Relaxed structures: Ge3C

In Ge3C, every C atom was replaced by Si or Sn. Each began in the structure of Ge3C, and the atoms and the lattice relaxed within its symmetry.

Ge3C (P3m1), relaxed in r2SCAN (our DFT code):
{"group": "P3m1", "cell": {"a": 3.604, "c": 6.085}, "sites": [["C", "1b", "1/3", "2/3", 0.9333], ["Ge", "1b", "1/3", "2/3", 0.6035], ["Ge", "1c", "2/3", "1/3", 0.0307], ["Ge", "1c", "2/3", "1/3", 0.4324]]}

Ge3C (P3m1), relaxed in PBEsol (our DFT code):
{"group": "P3m1", "cell": {"a": 3.58, "c": 6.114}, "sites": [["C", "1b", "1/3", "2/3", 0.9346], ["Ge", "1b", "1/3", "2/3", 0.6076], ["Ge", "1c", "2/3", "1/3", 0.0286], ["Ge", "1c", "2/3", "1/3", 0.4292]]}

Ge3C (P3m1), relaxed in SCAN (VASP):
{"group": "P3m1", "cell": {"a": 3.612, "c": 6.112}, "sites": [["C", "1b", "1/3", "2/3", 0.9343], ["Ge", "1b", "1/3", "2/3", 0.604], ["Ge", "1c", "2/3", "1/3", 0.0303], ["Ge", "1c", "2/3", "1/3", 0.4314]]}

Ge3C (P3m1), relaxed in LDA (CP2K):
{"group": "P3m1", "cell": {"a": 3.535, "c": 6.005}, "sites": [["C", "1b", "1/3", "2/3", 0.9333], ["Ge", "1b", "1/3", "2/3", 0.6039], ["Ge", "1c", "2/3", "1/3", 0.031], ["Ge", "1c", "2/3", "1/3", 0.4318]]}

Ge3Si (P3m1), relaxed in r2SCAN (our DFT code):
{"group": "P3m1", "cell": {"a": 3.949, "c": 6.526}, "sites": [["Ge", "1b", "1/3", "2/3", 0.5674], ["Ge", "1c", "2/3", "1/3", 0.0586], ["Ge", "1c", "2/3", "1/3", 0.4366], ["Si", "1b", "1/3", "2/3", 0.9374]]}

Ge3Si (P3m1), relaxed in LDA (CP2K):
{"group": "P3m1", "cell": {"a": 3.896, "c": 6.441}, "sites": [["Ge", "1b", "1/3", "2/3", 0.5668], ["Ge", "1c", "2/3", "1/3", 0.0591], ["Ge", "1c", "2/3", "1/3", 0.4367], ["Si", "1b", "1/3", "2/3", 0.9373]]}

Ge3Sn (P3m1), relaxed in SCAN (VASP):
{"group": "P3m1", "cell": {"a": 4.162, "c": 6.891}, "sites": [["Ge", "1b", "1/3", "2/3", 0.5496], ["Ge", "1c", "2/3", "1/3", 0.0778], ["Ge", "1c", "2/3", "1/3", 0.4367], ["Sn", "1b", "1/3", "2/3", 0.936]]}

Ge3Sn (P3m1), relaxed in LDA (CP2K):
{"group": "P3m1", "cell": {"a": 4.091, "c": 6.767}, "sites": [["Ge", "1b", "1/3", "2/3", 0.5502], ["Ge", "1c", "2/3", "1/3", 0.0769], ["Ge", "1c", "2/3", "1/3", 0.4366], ["Sn", "1b", "1/3", "2/3", 0.9362]]}
